Relaxed structures: Ta4In

Films of Ta4In with (100) faces were cut to different thicknesses. Each has the bulk's composition, and bare surfaces. Indices refer to the conventional cell of the ordered crystal (C2/m). On the cubic axes of the simpler crystal in which In and Ta aren't told apart, (100) is of the type {211}. The in-plane lattice was held at the bulk's, and all atoms relaxed.

Ta4In (C2/m), relaxed in r2SCAN:
{"group": "C2/m", "cell": {"a": 13.672, "b": 4.761, "c": 2.889, "beta": 96.92}, "sites": [["In", "2a", 0, 0, 0], ["Ta", "4i", 0.1035, 0.5, 0.4201], ["Ta", "4i", 0.2074, 0, 0.8054]]}

Ta4In (C2/m), relaxed in PBEsol:
{"group": "C2/m", "cell": {"a": 13.601, "b": 4.717, "c": 2.87, "beta": 96.69}, "sites": [["In", "2a", 0, 0, 0], ["Ta", "4i", 0.1038, 0.5, 0.424], ["Ta", "4i", 0.2072, 0, 0.8067]]}

The (100) surface of Ta4In (C2/m), 6.8 Å film, relaxed in r2SCAN:
5
Lattice="4.7621 0 0 0 2.8881 0 0 0 18.5967" pbc="T T F"
Ta 2.381 1.344 6.576
Ta 0 0.194 7.869
In 2.381 2.091 9.298
Ta 0 1.101 10.728
Ta 2.381 2.839 12.021

The (100) surface of Ta4In (C2/m), 6.8 Å film, relaxed in PBEsol:
5
Lattice="4.7167 0 0 0 2.8696 0 0 0 18.5967" pbc="T T F"
Ta 2.358 1.363 6.596
Ta 0 0.202 7.873
In 2.358 2.078 9.298
Ta 0 1.084 10.723
Ta 2.358 2.793 12

The (100) surface of Ta4In (C2/m), 13.5 Å film, relaxed in r2SCAN:
10
Lattice="4.7621 0 0 0 2.8881 0 0 0 25.351" pbc="T T F"
Ta 2.381 0.321 6.809
Ta 0 1.734 7.705
In 2.381 1.922 9.415
Ta 0 0.308 10.614
Ta 2.381 1.173 12.128
Ta 0 2.213 13.223
Ta 2.381 0.19 14.737
In 0 1.465 15.936
Ta 2.381 1.652 17.646
Ta 0 0.177 18.542

The (100) surface of Ta4In (C2/m), 13.5 Å film, relaxed in PBEsol:
10
Lattice="4.7167 0 0 0 2.8696 0 0 0 25.351" pbc="T T F"
Ta 2.358 0.337 6.842
Ta 0 1.743 7.721
In 2.358 1.916 9.427
Ta 0 0.317 10.626
Ta 2.358 1.173 12.127
Ta 0 2.192 13.224
Ta 2.358 0.178 14.725
In 0 1.449 15.924
Ta 2.358 1.621 17.63
Ta 0 0.158 18.509

The (100) surface of Ta4In (C2/m), 20.3 Å film, relaxed in r2SCAN:
15
Lattice="4.7621 0 0 0 2.8881 0 0 0 32.1053" pbc="T T F"
Ta 2.381 0.361 6.794
Ta 0 1.769 7.683
In 2.381 1.959 9.394
Ta 0 0.34 10.606
Ta 2.381 1.203 12.096
Ta 0 2.199 13.225
Ta 2.381 0.251 14.651
In 0 1.295 16.053
Ta 2.381 2.339 17.455
Ta 0 0.39 18.88
Ta 2.381 1.387 20.01
Ta 0 2.249 21.499
In 2.381 0.63 22.711
Ta 0 0.821 24.422
Ta 2.381 2.229 25.312

The (100) surface of Ta4In (C2/m), 20.3 Å film, relaxed in PBEsol:
15
Lattice="4.7167 0 0 0 2.8696 0 0 0 32.1053" pbc="T T F"
Ta 2.358 0.355 6.841
Ta 0 1.756 7.714
In 2.358 1.935 9.42
Ta 0 0.334 10.633
Ta 2.358 1.194 12.112
Ta 0 2.175 13.241
Ta 2.358 0.234 14.652
In 0 1.287 16.053
Ta 2.358 2.339 17.453
Ta 0 0.398 18.864
Ta 2.358 1.379 19.993
Ta 0 2.239 21.472
In 2.358 0.638 22.685
Ta 0 0.818 24.392
Ta 2.358 2.219 25.264
